Relaxed structures: Cu2CdSiS2Te2

Films of Cu2CdSiS2Te2 with (110) faces were cut to different thicknesses. Each has the bulk's composition, and bare surfaces. Indices refer to the conventional cell of the ordered crystal (Fmm2). The in-plane lattice was held at the bulk's, and all atoms relaxed.

The (110) surface of Cu2CdSiS2Te2 (Fmm2), 5.8 Å film, relaxed in r2SCAN:
16
Lattice="11.0055 0 0 0 5.8199 0 0 0 18.5526" pbc="T T F"
S 8.727 4.345 6.033
Cu 9.668 0.115 7.07
Te 6.46 1.578 7.128
Si 8.437 3.101 7.66
S 10.251 1.935 7.996
Te 2.392 4.717 8.571
Cd 4.63 3.021 8.667
Cu 6.433 0.147 9.232
Cu 0.931 2.831 9.32
Cd 10.132 5.777 9.886
Te 7.895 4.081 9.982
S 4.749 1.043 10.557
Si 2.935 5.697 10.893
Te 0.958 1.4 11.425
Cu 4.166 2.864 11.482
S 3.224 4.453 12.52

The (110) surface of Cu2CdSiS2Te2 (Fmm2), 5.8 Å film, relaxed in PBEsol:
16
Lattice="10.9609 0 0 0 5.7541 0 0 0 18.5526" pbc="T T F"
S 8.594 4.332 6.049
Cu 9.574 0.1 7.136
Te 6.427 1.517 7.18
Si 8.396 3.055 7.676
S 10.252 1.938 7.934
Te 2.408 4.682 8.556
Cd 4.747 3.094 8.747
Cu 6.372 0.097 9.269
Cu 0.891 2.847 9.283
Cd 10.227 5.605 9.806
Te 7.888 4.017 9.996
S 4.772 1.007 10.619
Si 2.916 5.644 10.877
Te 0.946 1.428 11.373
Cu 4.093 2.844 11.416
S 3.113 4.367 12.503

The (110) surface of Cu2CdSiS2Te2 (Fmm2), 5.8 Å film, relaxed in HSE06:
16
Lattice="11.0938 0 0 0 5.8396 0 0 0 18.5526" pbc="T T F"
S 8.802 4.322 5.974
Cu 9.735 0.154 6.916
Te 6.552 1.61 7.136
Si 8.513 3.145 7.642
S 10.284 1.922 8.008
Cd 4.555 2.867 8.588
Te 2.48 4.703 8.59
Cu 6.535 0.196 9.274
Cu 0.988 2.792 9.279
Cd 10.102 0.121 9.965
Te 8.027 4.124 9.963
S 4.737 1.066 10.545
Si 2.966 5.682 10.91
Te 1.005 1.378 11.417
Cu 4.188 2.835 11.637
S 3.255 4.506 12.578

The (110) surface of Cu2CdSiS2Te2 (Fmm2), 8.6 Å film, relaxed in r2SCAN:
24
Lattice="11.0055 0 0 0 5.8199 0 0 0 21.4296" pbc="T T F"
Te 6.488 1.999 6.484
S 9.642 4.274 6.598
Si 8.498 3.037 7.774
Cd 4.451 3.587 7.999
Cu 10.489 5.647 8.13
Cu 5.869 0.39 8.303
S 9.95 1.796 9.006
Te 1.684 4.489 9.061
Te 7.089 4.369 9.419
S 4.234 1.333 9.515
Si 2.995 0.045 10.715
Cd 9.12 0.045 10.715
Cu 0.243 2.955 10.715
Cu 5.345 2.955 10.715
S 4.234 4.577 11.914
Te 7.089 1.541 12.011
Te 1.684 1.422 12.369
S 9.95 4.114 12.423
Cu 5.869 5.521 13.127
Cu 10.489 0.264 13.3
Cd 4.451 2.323 13.431
Si 8.498 2.874 13.655
S 9.642 1.637 14.831
Te 6.488 3.912 14.946

The (110) surface of Cu2CdSiS2Te2 (Fmm2), 8.6 Å film, relaxed in PBEsol:
24
Lattice="10.9609 0 0 0 5.7541 0 0 0 21.4296" pbc="T T F"
Te 6.433 2.006 6.562
S 9.584 4.268 6.626
Si 8.451 3.029 7.823
Cd 4.455 3.634 8.068
Cu 10.461 5.572 8.171
Cu 5.838 0.395 8.367
S 9.962 1.795 9.005
Te 1.652 4.414 9.072
S 4.186 1.341 9.5
Te 7.085 4.349 9.501
Si 2.955 0.045 10.715
Cd 9.198 0.045 10.715
Cu 0.191 2.922 10.715
Cu 5.303 2.922 10.715
Te 7.085 1.495 11.928
S 4.186 4.503 11.93
Te 1.652 1.43 12.357
S 9.962 4.049 12.424
Cu 5.838 5.449 13.063
Cu 10.461 0.272 13.258
Cd 4.455 2.21 13.362
Si 8.451 2.815 13.607
S 9.584 1.576 14.804
Te 6.433 3.838 14.868

The (110) surface of Cu2CdSiS2Te2 (Fmm2), 11.5 Å film, relaxed in r2SCAN:
32
Lattice="11.0055 0 0 0 5.8199 0 0 0 24.3066" pbc="T T F"
Te 6.543 1.824 6.405
S 9.637 4.065 6.438
Si 8.445 2.958 7.713
Cu 9.889 5.711 7.778
Cd 4.606 3.352 7.871
Cu 6 0.291 8.315
Te 2.09 4.493 8.521
S 9.739 1.658 8.988
Cu 0.704 2.636 9.511
Te 7.074 4.217 9.468
S 4.472 1.252 9.646
Si 3.155 5.655 10.538
Cu 5.377 2.867 10.945
Cd 8.594 0.329 10.996
Te 1.37 1.303 11.592
S 4.292 4.57 11.976
S 9.795 4.273 12.331
Te 6.873 1.721 12.715
Cd 3.091 2.695 13.311
Cu 10.88 0.156 13.362
Si 8.658 3.189 13.769
S 9.975 1.772 14.66
Cu 6.207 0.387 14.795
Te 1.571 4.626 14.839
S 4.237 1.366 15.319
Te 7.592 4.351 15.785
Cu 0.497 2.733 15.992
Cd 10.109 5.491 16.436
Cu 4.387 3.133 16.528
Si 2.942 0.065 16.593
Te 1.04 1.199 17.901
S 4.134 4.779 17.868

The (110) surface of Cu2CdSiS2Te2 (Fmm2), 11.5 Å film, relaxed in PBEsol:
32
Lattice="10.9609 0 0 0 5.7541 0 0 0 24.3066" pbc="T T F"
Te 6.49 1.817 6.503
S 9.636 4.005 6.507
Si 8.418 2.915 7.786
Cd 4.604 3.42 7.948
Cu 9.935 5.593 7.891
Cu 5.954 0.27 8.387
Te 2.024 4.461 8.54
S 9.731 1.618 9.061
S 4.395 1.261 9.615
Cu 0.703 2.61 9.559
Te 7.065 4.172 9.552
Si 3.098 5.599 10.555
Cu 5.31 2.825 10.922
Cd 8.611 0.323 11.041
Te 1.334 1.313 11.637
S 4.308 4.544 11.972
S 9.788 4.2 12.334
Te 6.814 1.676 12.67
Cd 3.13 2.666 13.266
Cu 10.791 0.164 13.384
Si 8.579 3.144 13.752
Cu 6.184 0.38 14.748
S 9.875 1.729 14.691
Te 1.585 4.571 14.755
S 4.25 1.372 15.245
Te 7.504 4.282 15.766
Cu 0.474 2.72 15.919
Cu 4.455 3.15 16.415
Cd 10.084 5.324 16.358
Si 2.938 0.074 16.521
Te 1.01 1.172 17.804
S 4.155 4.739 17.8

The (110) surface of Cu2CdSiS2Te2 (Fmm2), 11.5 Å film, relaxed in HSE06:
32
Lattice="11.0938 0 0 0 5.8396 0 0 0 24.3066" pbc="T T F"
Te 6.608 1.888 6.344
S 9.731 4.019 6.43
Si 8.5 2.959 7.701
Cu 9.897 5.744 7.704
Cd 4.62 3.218 7.881
Cu 6.068 0.309 8.221
Te 2.192 4.473 8.523
S 9.751 1.649 8.982
Te 7.105 4.228 9.404
Cu 0.699 2.621 9.468
S 4.581 1.2 9.701
Si 3.219 5.641 10.541
Cd 8.569 0.306 10.987
Cu 5.459 2.892 10.972
Te 1.425 1.262 11.551
S 4.301 4.56 12.013
S 9.848 4.313 12.293
Te 6.972 1.771 12.756
Cu 11.006 0.142 13.335
Cd 3.022 2.727 13.319
Si 8.766 3.232 13.766
S 10.128 1.834 14.606
Cu 6.246 0.412 14.838
Te 1.558 4.646 14.903
S 4.205 1.384 15.325
Te 7.738 4.4 15.783
Cu 0.522 2.725 16.086
Cd 10.167 5.656 16.425
Si 2.953 0.075 16.605
Cu 4.35 3.129 16.603
S 4.184 4.854 17.876
Te 1.061 1.146 17.962

The (110) surface of Cu2CdSiS2Te2 (Fmm2), 14.4 Å film, relaxed in r2SCAN:
40
Lattice="11.0055 0 0 0 5.8199 0 0 0 27.1835" pbc="T T F"
Te 6.477 1.882 6.363
S 9.646 4.053 6.377
Si 8.45 2.946 7.651
Cu 9.914 5.698 7.716
Cd 4.574 3.356 7.926
Cu 5.948 0.371 8.281
Te 2.084 4.494 8.691
S 9.791 1.657 8.905
Te 7.1 4.29 9.354
Cu 0.695 2.619 9.649
S 4.481 1.26 9.735
Si 3.162 5.71 10.674
Cd 8.89 0.088 10.877
Cu 5.458 2.992 10.875
Te 1.348 1.289 11.768
S 4.268 4.514 12.107
Te 7.061 1.594 12.307
S 10.037 4.14 12.361
Cu 5.407 0.068 13.592
Cu 10.861 0.068 13.592
Cd 2.733 2.978 13.592
Si 8.708 2.978 13.592
S 10.037 1.817 14.822
Te 7.061 4.362 14.877
S 4.268 1.442 15.077
Te 1.348 4.667 15.416
Cd 8.89 0.049 16.306
Cu 5.458 2.964 16.308
Si 3.162 0.246 16.509
S 4.481 4.696 17.449
Cu 0.695 3.337 17.535
Te 7.1 1.666 17.829
S 9.791 4.299 18.278
Te 2.084 1.462 18.493
Cu 5.948 5.585 18.903
Cd 4.574 2.6 19.258
Cu 9.914 0.258 19.467
Si 8.45 3.011 19.533
S 9.646 1.903 20.806
Te 6.477 4.074 20.821

The (110) surface of Cu2CdSiS2Te2 (Fmm2), 14.4 Å film, relaxed in PBEsol:
40
Lattice="10.9609 0 0 0 5.7541 0 0 0 27.1835" pbc="T T F"
Te 6.429 1.888 6.459
S 9.665 3.985 6.481
Si 8.428 2.894 7.742
Cu 9.959 5.569 7.874
Cd 4.572 3.411 8.021
Cu 5.911 0.349 8.337
Te 2.029 4.463 8.725
S 9.783 1.615 9.01
Te 7.095 4.256 9.438
S 4.437 1.257 9.734
Cu 0.697 2.6 9.719
Si 3.121 5.648 10.709
Cd 8.874 0.103 10.946
Cu 5.412 2.955 10.864
Te 1.319 1.29 11.82
S 4.263 4.449 12.124
Te 6.988 1.565 12.312
S 10.01 4.078 12.364
Cu 5.346 0.067 13.592
Cu 10.766 0.067 13.592
Cd 2.745 2.944 13.592
Si 8.638 2.944 13.592
S 10.01 1.811 14.82
Te 6.988 4.324 14.872
S 4.263 1.439 15.06
Te 1.319 4.598 15.364
Cd 8.874 0.032 16.237
Cu 5.412 2.934 16.319
Si 3.121 0.241 16.475
S 4.437 4.632 17.449
Cu 0.697 3.289 17.464
Te 7.095 1.633 17.746
S 9.783 4.274 18.174
Te 2.029 1.426 18.459
Cu 5.911 5.54 18.847
Cd 4.572 2.478 19.163
Cu 9.959 0.32 19.31
Si 8.428 2.995 19.441
S 9.665 1.904 20.703
Te 6.429 4.001 20.724

The (110) surface of Cu2CdSiS2Te2 (Fmm2), 14.4 Å film, relaxed in HSE06:
40
Lattice="11.0938 0 0 0 5.8396 0 0 0 27.1835" pbc="T T F"
Te 6.524 1.905 6.315
S 9.707 3.976 6.322
Si 8.501 2.914 7.617
Cu 9.928 5.704 7.584
Cd 4.582 3.216 7.937
Cu 6.015 0.35 8.214
Te 2.176 4.477 8.688
S 9.812 1.611 8.859
Te 7.148 4.258 9.296
Cu 0.683 2.593 9.583
S 4.581 1.204 9.779
Si 3.205 5.708 10.673
Cd 8.889 0.026 10.86
Cu 5.519 3.004 10.918
Te 1.389 1.276 11.732
S 4.276 4.52 12.122
Te 7.169 1.61 12.317
S 10.118 4.152 12.351
Cu 5.483 0.068 13.592
Cu 10.997 0.068 13.592
Cd 2.72 2.988 13.592
Si 8.813 2.988 13.592
S 10.118 1.824 14.832
Te 7.169 4.366 14.866
S 4.276 1.456 15.061
Te 1.389 4.7 15.451
Cd 8.889 0.11 16.323
Cu 5.519 2.972 16.266
Si 3.205 0.269 16.511
S 4.581 4.773 17.405
Cu 0.683 3.384 17.601
Te 7.148 1.719 17.888
S 9.812 4.366 18.325
Te 2.176 1.499 18.496
Cu 6.015 5.627 18.969
Cd 4.582 2.76 19.247
Cu 9.928 0.272 19.6
Si 8.501 3.062 19.566
S 9.707 2 20.861
Te 6.524 4.071 20.868
